Relaxed structures: CdZnS2

In CdZnS2, one S atom in 16 (site 4 of 8) was replaced by P or Se. All runs used one cell of 32 atoms, in which the atoms and the lattice relaxed.

CdZnS2 (Pm), relaxed in PBEsol (VASP):
{"group": "Pm", "cell": {"a": 6.862, "b": 3.939, "c": 13.17, "beta": 99.89}, "sites": [["Cd", "1a", 0.9948, 0, 0.9976], ["Cd", "1b", 0.2503, 0.5, 0.2587], ["Cd", "1b", 0.5023, 0.5, 0.9969], ["Cd", "1b", 0.7443, 0.5, 0.7414], ["S", "1a", 0.1872, 0, 0.5579], ["S", "1a", 0.4581, 0, 0.3231], ["S", "1a", 0.6928, 0, 0.0793], ["S", "1a", 0.9535, 0, 0.8053], ["S", "1b", 0.1902, 0.5, 0.0675], ["S", "1b", 0.4166, 0.5, 0.8018], ["S", "1b", 0.6835, 0.5, 0.5494], ["S", "1b", 0.9243, 0.5, 0.3203], ["Zn", "1a", 0.2472, 0, 0.7396], ["Zn", "1a", 0.5005, 0, 0.5007], ["Zn", "1a", 0.754, 0, 0.2601], ["Zn", "1b", 0.0006, 0.5, 0.5004]]}

CdZnS2 (Pm), relaxed in r2SCAN (VASP):
{"group": "Pm", "cell": {"a": 6.913, "b": 3.965, "c": 13.267, "beta": 99.88}, "sites": [["Cd", "1a", 0.9935, 0, 0.9974], ["Cd", "1b", 0.2495, 0.5, 0.2588], ["Cd", "1b", 0.5012, 0.5, 0.997], ["Cd", "1b", 0.7447, 0.5, 0.7412], ["S", "1a", 0.1883, 0, 0.5578], ["S", "1a", 0.458, 0, 0.3234], ["S", "1a", 0.6921, 0, 0.0798], ["S", "1a", 0.9545, 0, 0.805], ["S", "1b", 0.1891, 0.5, 0.0675], ["S", "1b", 0.4166, 0.5, 0.8015], ["S", "1b", 0.6844, 0.5, 0.5493], ["S", "1b", 0.9236, 0.5, 0.3207], ["Zn", "1a", 0.2476, 0, 0.7392], ["Zn", "1a", 0.5022, 0, 0.5006], ["Zn", "1a", 0.7531, 0, 0.2605], ["Zn", "1b", 0.0015, 0.5, 0.5004]]}

P substituting for S (site 4 of 8) in CdZnS2 (Pm), 1 in 16, spin-polarized, relaxed in PBEsol (VASP):
32
Lattice="0 -7.8469 0 6.8363 -3.9235 0.0068 -2.2662 3.9235 13.0564" pbc="T T T"
Cd 0.025 -7.847 0.008
Cd 3.366 -5.841 0.078
Cd 0.086 -3.923 0.07
Cd 3.366 -2.006 0.078
S -0.123 0 2.513
S 3.543 -5.892 2.603
S -0.136 -3.923 2.554
S 3.543 -1.955 2.603
Zn 4.551 -7.847 3.43
Cd 1.158 -5.889 3.387
Zn 4.562 -3.923 3.409
Cd 1.158 -1.958 3.387
S 4.556 -7.847 5.774
S 4.559 -3.923 5.769
S 1.144 -5.885 5.878
S 1.144 -1.962 5.878
Zn 5.699 -9.806 6.526
Zn 2.289 -7.847 6.519
Zn 5.699 -5.888 6.526
Zn 2.287 -3.923 6.525
S 2.176 -3.923 8.835
S 2.18 0 8.819
S -1.026 -1.968 8.851
S -1.026 1.968 8.851
Cd 3.449 -5.889 9.693
Zn 0.004 -3.923 9.655
Cd 3.449 -1.958 9.693
Zn 0.008 0 9.663
S 0.029 -3.923 12.022
P 0.014 0 11.98
S 3.41 -5.862 12.186
S 3.41 -1.985 12.186

Se substituting for S (site 4 of 8) in CdZnS2 (Pm), 1 in 16, relaxed in PBEsol (VASP):
32
Lattice="0 -7.8947 0 6.876 -3.9474 0.0078 -2.2773 3.9474 13.0289" pbc="T T T"
Cd 0.03 -7.895 0.025
Cd 3.439 -9.819 0.088
Cd 6.848 -7.895 0.086
Cd 3.439 -5.971 0.088
S -0.124 0 2.528
S 3.564 -5.928 2.613
S -0.13 -3.947 2.568
S 3.564 -1.967 2.613
Zn 4.583 -7.895 3.425
Cd 1.167 -5.927 3.375
Zn 4.59 -3.947 3.403
Cd 1.167 -1.968 3.375
S 4.583 -7.895 5.77
S 4.584 -3.947 5.764
S 1.151 -5.922 5.87
S 1.151 -1.973 5.87
Zn 5.734 -9.865 6.507
Zn 2.303 -7.895 6.499
Zn 5.734 -5.925 6.507
Zn 2.297 -3.947 6.505
S 2.186 -3.947 8.815
S -1.036 -1.986 8.834
S 2.205 0 8.802
S -1.036 1.986 8.834
Zn 0.008 0 9.532
Zn 0.013 -3.947 9.64
Cd 3.464 -5.915 9.669
Cd 3.464 -1.98 9.669
S 0.013 -3.947 11.992
Se 0.015 0 11.986
S 3.444 -5.924 12.153
S 3.444 -1.971 12.153

Se substituting for S (site 4 of 8) in CdZnS2 (Pm), 1 in 16, relaxed in r2SCAN (VASP):
32
Lattice="0 -7.9463 0 6.9257 -3.9731 0.0078 -2.2939 3.9731 13.127" pbc="T T T"
Cd 0.038 -7.946 0.026
Cd 3.469 -9.888 0.088
Cd 6.906 -7.946 0.088
Cd 3.469 -6.005 0.088
S 3.586 -5.965 2.636
S -0.141 -3.973 2.59
S 3.586 -1.981 2.636
S -0.135 0 2.551
Zn 4.609 -7.946 3.449
Cd 1.169 -5.966 3.402
Zn 4.618 -3.973 3.439
Cd 1.169 -1.98 3.402
S 4.61 -7.946 5.81
S 4.613 -3.973 5.811
S 1.155 -5.96 5.915
S 1.155 -1.986 5.915
Zn 2.312 -7.946 6.549
Zn 5.772 -9.926 6.557
Zn 5.772 -5.967 6.557
Zn 2.306 -3.973 6.557
S 2.206 -3.973 8.879
S -1.037 -2 8.896
S 2.221 0 8.863
S -1.037 2 8.896
Zn 0.013 0 9.596
Cd 3.495 -5.955 9.742
Zn 0.026 -3.973 9.712
Cd 3.495 -1.991 9.742
S 0.02 -3.973 12.078
Se 0.017 0 12.068
S 3.474 -5.962 12.246
S 3.474 -1.984 12.246
